Relaxed structures: Ac2O3

In Ac2O3 at 8 GPa, every Ac atom was replaced by Y, La or Lu. Each began in the structure of Ac2O3, and the atoms and the lattice relaxed at 8 GPa within its symmetry.

Ac2O3 (P-3m1), at 8 GPa, relaxed in r2SCAN (our DFT code):
{"group": "P-3m1", "cell": {"a": 4.05, "c": 6.023}, "sites": [["Ac", "2d", "1/3", "2/3", 0.7608], ["O", "1a", 0, 0, 0], ["O", "2d", "1/3", "2/3", 0.3511]]}

Ac2O3 (P-3m1), at 8 GPa, relaxed in TM (VASP):
{"group": "P-3m1", "cell": {"a": 4.053, "c": 5.908}, "sites": [["Ac", "2d", "1/3", "2/3", 0.7635], ["O", "1a", 0, 0, 0], ["O", "2d", "1/3", "2/3", 0.3479]]}

Y2O3 (P-3m1), at 8 GPa, relaxed in r2SCAN (our DFT code):
{"group": "P-3m1", "cell": {"a": 3.617, "c": 5.682}, "sites": [["O", "1a", 0, 0, 0], ["O", "2d", "1/3", "2/3", 0.3519], ["Y", "2d", "1/3", "2/3", 0.7536]]}

Y2O3 (P-3m1), at 8 GPa, relaxed in PBEsol (our DFT code):
{"group": "P-3m1", "cell": {"a": 3.599, "c": 5.622}, "sites": [["O", "1a", 0, 0, 0], ["O", "2d", "1/3", "2/3", 0.3519], ["Y", "2d", "1/3", "2/3", 0.7541]]}

Y2O3 (P-3m1), at 8 GPa, relaxed in TM (VASP):
{"group": "P-3m1", "cell": {"a": 3.622, "c": 5.652}, "sites": [["O", "1a", 0, 0, 0], ["O", "2d", "1/3", "2/3", 0.351], ["Y", "2d", "1/3", "2/3", 0.7547]]}

La2O3 (P-3m1), at 8 GPa, relaxed in r2SCAN (our DFT code):
{"group": "P-3m1", "cell": {"a": 3.896, "c": 5.876}, "sites": [["La", "2d", "1/3", "2/3", 0.7588], ["O", "1a", 0, 0, 0], ["O", "2d", "1/3", "2/3", 0.3505]]}

Lu2O3 (P-3m1), at 8 GPa, relaxed in r2SCAN (our DFT code):
{"group": "P-3m1", "cell": {"a": 3.53, "c": 5.615}, "sites": [["Lu", "2d", "1/3", "2/3", 0.753], ["O", "1a", 0, 0, 0], ["O", "2d", "1/3", "2/3", 0.3532]]}

Lu2O3 (P-3m1), at 8 GPa, relaxed in PBEsol (our DFT code):
{"group": "P-3m1", "cell": {"a": 3.518, "c": 5.568}, "sites": [["Lu", "2d", "1/3", "2/3", 0.7534], ["O", "1a", 0, 0, 0], ["O", "2d", "1/3", "2/3", 0.3533]]}

Lu2O3 (P-3m1), at 8 GPa, relaxed in TM (VASP):
{"group": "P-3m1", "cell": {"a": 3.551, "c": 5.607}, "sites": [["Lu", "2d", "1/3", "2/3", 0.7508], ["O", "1a", 0, 0, 0], ["O", "2d", "1/3", "2/3", 0.3535]]}
